Relaxed structures: MgZnHg6SeSTe6

Biaxial strain was applied to MgZnHg6SeSTe6 in the (0001) plane. Positive strain is tensile. Indices refer to the conventional cell of the ordered crystal (R3m). The atoms and the rest of the lattice relaxed, so that the only stress is the imposed one.

MgZnHg6SeSTe6 (R3m), -1.5% biaxial strain in the (0001) plane, relaxed in PBEsol (VASP):
{"group": "R3m", "cell": {"a": 8.787, "c": 22.175}, "sites": [["Hg", "9b", 0.0097, 0.5049, 0.4966], ["Hg", "9b", 0.1704, 0.3407, 0.3263], ["Mg", "3a", 0, 0, 0.0211], ["S", "3a", 0, 0, 0.6202], ["Se", "3a", 0, 0, 0.1347], ["Te", "9b", 0.0217, 0.5108, 0.6239], ["Te", "9b", 0.0261, 0.513, 0.1229], ["Zn", "3a", 0, 0, 0.5148]]}

MgZnHg6SeSTe6 (R3m), -0.75% biaxial strain in the (0001) plane, relaxed in PBEsol (VASP):
{"group": "R3m", "cell": {"a": 8.854, "c": 22.055}, "sites": [["Hg", "9b", 0.0076, 0.5038, 0.4963], ["Hg", "9b", 0.1709, 0.3419, 0.3266], ["Mg", "3a", 0, 0, 0.019], ["S", "3a", 0, 0, 0.6205], ["Se", "3a", 0, 0, 0.1335], ["Te", "9b", 0.0187, 0.5093, 0.6243], ["Te", "9b", 0.0247, 0.5123, 0.1237], ["Zn", "3a", 0, 0, 0.5143]]}

MgZnHg6SeSTe6 (R3m), +0.75% biaxial strain in the (0001) plane, relaxed in PBEsol (VASP):
{"group": "R3m", "cell": {"a": 8.987, "c": 21.796}, "sites": [["Hg", "9b", 0.0112, 0.5056, 0.0061], ["Hg", "9b", 0.1683, 0.3366, 0.8375], ["Mg", "3a", 0, 0, 0.9855], ["S", "3a", 0, 0, 0.3792], ["Se", "3a", 0, 0, 0.8689], ["Te", "9b", 0.173, 0.346, 0.7081], ["Te", "9b", 0.1775, 0.3549, 0.208], ["Zn", "3a", 0, 0, 0.4874]]}

MgZnHg6SeSTe6 (R3m), +1.5% biaxial strain in the (0001) plane, relaxed in PBEsol (VASP):
{"group": "R3m", "cell": {"a": 9.054, "c": 21.667}, "sites": [["Hg", "9b", 0.0126, 0.5063, 0.0058], ["Hg", "9b", 0.1672, 0.3345, 0.8376], ["Mg", "3a", 0, 0, 0.9877], ["S", "3a", 0, 0, 0.3793], ["Se", "3a", 0, 0, 0.87], ["Te", "9b", 0.1717, 0.3434, 0.7076], ["Te", "9b", 0.1766, 0.3533, 0.2072], ["Zn", "3a", 0, 0, 0.4884]]}

MgZnHg6SeSTe6 (R3m), +1.5% biaxial strain in the (0001) plane, other dimensions held, relaxed in PBEsol (VASP):
{"group": "R3m", "cell": {"a": 9.054, "c": 21.93}, "sites": [["Hg", "9b", 0.0118, 0.5059, 0.0054], ["Hg", "9b", 0.1673, 0.3347, 0.8372], ["Mg", "3a", 0, 0, 0.9874], ["S", "3a", 0, 0, 0.3795], ["Se", "3a", 0, 0, 0.8706], ["Te", "9b", 0.1719, 0.3437, 0.7081], ["Te", "9b", 0.1767, 0.3535, 0.2075], ["Zn", "3a", 0, 0, 0.4878]]}
